Relaxed structures: Bi2AsS

Films of Bi2AsS with (11-20) faces were cut to different thicknesses. Each has the bulk's composition, and bare surfaces. The in-plane lattice was held at the bulk's, and all atoms relaxed.

Bi2AsS (R-3m), relaxed in LDA (CP2K):
{"group": "R-3m", "cell": {"a": 3.997, "c": 21.82}, "sites": [["As", "3a", 0, 0, 0], ["Bi", "6c", 0, 0, 0.2509], ["S", "3b", 0, 0, 0.5]]}

The (11-20) surface of Bi2AsS (R-3m), 4.0 Å film, relaxed in r2SCAN (our DFT code):
8
Lattice="7.7526 -0.0178 0 -2.0971 6.6882 0 0 0 14.9981" pbc="T T F"
As -1.049 3.344 6.326
Bi 1.312 1.403 6.698
Bi 4.344 5.267 6.698
S 3.876 -0.009 7.113
S 2.828 3.335 7.886
Bi 5.392 1.923 8.301
Bi 0.263 4.747 8.301
As 0 0 8.672

The (11-20) surface of Bi2AsS (R-3m), 4.0 Å film, relaxed in PBEsol (our DFT code):
8
Lattice="7.7119 -0.0001 0 -2.0709 6.605 0 0 0 14.9981" pbc="T T F"
As -1.035 3.302 6.188
Bi 1.283 1.384 6.803
Bi 4.357 5.221 6.803
S 3.856 0 7.032
S 2.82 3.302 7.967
Bi 5.393 1.918 8.195
Bi 0.248 4.687 8.195
As 0 0 8.81

The (11-20) surface of Bi2AsS (R-3m), 4.0 Å film, relaxed in LDA (CP2K):
8
Lattice="7.6307 -0.0258 0 -2.0712 6.6056 0 0 0 14.9981" pbc="T T F"
As -1.036 3.303 6.302
Bi 1.277 1.381 6.716
Bi 4.282 5.198 6.716
S 3.815 -0.013 7.076
S 2.78 3.29 7.922
Bi 5.318 1.896 8.282
Bi 0.241 4.684 8.282
As 0 0 8.696

The (11-20) surface of Bi2AsS (R-3m), 6.0 Å film, relaxed in r2SCAN (our DFT code):
12
Lattice="7.7526 -0.0178 0 -2.0971 6.6882 0 0 0 16.9963" pbc="T T F"
As -1.049 3.344 6.372
Bi 1.158 1.839 6.495
Bi 4.498 4.832 6.495
S 3.876 -0.009 6.672
As 0 0 8.498
Bi 5.161 1.515 8.498
S 2.828 3.335 8.498
Bi 0.494 5.155 8.498
S 3.876 -0.009 10.324
Bi 1.158 1.839 10.501
Bi 4.498 4.832 10.501
As -1.049 3.344 10.624

The (11-20) surface of Bi2AsS (R-3m), 6.0 Å film, relaxed in PBEsol (our DFT code):
12
Lattice="7.7119 -0.0001 0 -2.0709 6.605 0 0 0 16.9963" pbc="T T F"
As -1.035 3.302 6.487
Bi 1.304 1.788 6.563
Bi 4.337 4.817 6.563
S 3.856 0 6.656
As 0 0 8.498
Bi 5.219 1.582 8.498
S 2.82 3.302 8.498
Bi 0.421 5.023 8.498
S 3.856 0 10.34
Bi 1.304 1.788 10.433
Bi 4.337 4.817 10.433
As -1.035 3.302 10.509

The (11-20) surface of Bi2AsS (R-3m), 6.0 Å film, relaxed in LDA (CP2K):
12
Lattice="7.6307 -0.0258 0 -2.0712 6.6056 0 0 0 16.9963" pbc="T T F"
Bi 1.284 1.755 6.531
As -1.036 3.303 6.51
Bi 4.275 4.824 6.531
S 3.815 -0.013 6.653
As 0 0 8.498
Bi 5.173 1.583 8.498
S 2.78 3.29 8.498
Bi 0.387 4.997 8.498
S 3.815 -0.013 10.344
Bi 1.284 1.755 10.465
As -1.036 3.303 10.486
Bi 4.275 4.824 10.465

The (11-20) surface of Bi2AsS (R-3m), 8.0 Å film, relaxed in r2SCAN (our DFT code):
16
Lattice="7.7526 -0.0178 0 -2.0971 6.6882 0 0 0 18.9944" pbc="T T F"
Bi 1.251 1.423 6.433
As -1.049 3.344 6.362
Bi 4.404 5.247 6.433
S 3.876 -0.009 6.65
S 2.828 3.335 7.668
Bi 5.263 1.776 8.189
Bi 0.393 4.894 8.189
As 0 0 8.418
As -1.049 3.344 10.576
Bi 1.441 1.55 10.806
Bi 4.214 5.12 10.806
S 3.876 -0.009 11.327
S 2.828 3.335 12.344
As 0 0 12.633
Bi 5.453 1.903 12.562
Bi 0.203 4.768 12.562

The (11-20) surface of Bi2AsS (R-3m), 8.0 Å film, relaxed in PBEsol (our DFT code):
16
Lattice="7.7119 -0.0001 0 -2.0709 6.605 0 0 0 18.9944" pbc="T T F"
As -1.035 3.302 6.295
S 3.856 0 6.616
Bi 1.264 1.41 6.579
Bi 4.377 5.195 6.579
S 2.82 3.302 7.85
Bi 5.266 1.761 8.155
Bi 0.375 4.843 8.155
As 0 0 8.568
As -1.035 3.302 10.427
Bi 1.41 1.541 10.839
Bi 4.231 5.064 10.839
S 3.856 0 11.145
Bi 5.412 1.892 12.416
S 2.82 3.302 12.379
Bi 0.229 4.713 12.416
As 0 0 12.699

The (11-20) surface of Bi2AsS (R-3m), 8.0 Å film, relaxed in LDA (CP2K):
16
Lattice="7.6307 -0.0258 0 -2.0712 6.6056 0 0 0 18.9944" pbc="T T F"
Bi 1.28 1.499 6.474
Bi 4.28 5.081 6.474
As -1.036 3.303 6.597
S 3.815 -0.013 6.782
S 2.78 3.29 7.916
As 0 0 8.366
Bi 5.19 1.693 8.389
Bi 0.37 4.887 8.389
Bi 1.405 1.584 10.605
As -1.036 3.303 10.628
Bi 4.154 4.996 10.605
S 3.815 -0.013 11.079
S 2.78 3.29 12.212
As 0 0 12.398
Bi 5.315 1.778 12.521
Bi 0.244 4.802 12.521
